Computed properties of La6CoO12 (R-3)

La6CoO12 was modelled from Sc6IrO12 (R-3) by replacing Ir by Co, then replacing Sc by La.

Structure relaxed by r2SCAN in our DFT code. Also run on that structure: PBEsol+SOC (VASP). Relaxed separately: the hybrid HSE06 (our DFT code) and PBEsol (our DFT code).

Computing times, on virtual CPUs of a shared AMD EPYC server
Method | k-points | One run
r2SCAN (our DFT code) | 5×5×5 | 2.9 min on 2 CPUs
PBEsol (our DFT code) | 5×5×5 | 2.1 min on 1 CPU
PBEsol+SOC (VASP) | 5×5×5 | not given
HSE06 (our DFT code) | 5×5×5 | 1.9 min on 12 CPUs
One run is the wall time to compute the 19-atom cell from scratch, at fixed geometry with those k-points, plus any analysis of its bands, orbitals and charges, which differs between methods.

The spins were started parallel, and another order may lie lower.

The crystal is trigonal, R-3 (No. 148, hexagonal axes), with a = 10.217 Å, c = 9.861 Å. Its sites are O 18f (0.1722, 0.0424, 0.104), 18f (0.1039, 0.6269, 0.073); La 18f (0.1267, 0.4089, 0.016); Co 3a (0, 0, 0). La has 7 O at 2.32 to 2.70 Å; Co has 6 O at 1.89 Å.

Property | Method and value
Band gap (eV) | r2SCAN gives 0.22, HSE06 gives 1.37, PBEsol gives 0.08, PBEsol+SOC gives 0.04
Formation energy (eV/atom) | r2SCAN gives −3.005, HSE06 gives −2.780, PBEsol gives −2.828
Spin moment per atom (μB) | r2SCAN gives 0.16, HSE06 gives 0.16, PBEsol gives 0.16, PBEsol+SOC gives 0.16
Volume per atom (Å³) | r2SCAN gives 15.64, HSE06 gives 15.58, PBEsol gives 15.23
Bulk modulus (GPa) | PBEsol gives 126
Harmonic-mean hole mass (m_e) | HSE06 gives 3.12
Shear modulus (GPa) | PBEsol gives 41
Debye temperature from elasticity (K) | PBEsol gives 345

The r2SCAN gap is so narrow that the bands may be crossed or inverted. PBEsol+DMFT in the program w2dynamics has no result, as its Monte Carlo chains stayed in different states.

At 0 K, r2SCAN finds it unstable, with imaginary vibration at the zone centre (down to 137i cm⁻¹), though PBEsol finds no imaginary vibration at the zone centre.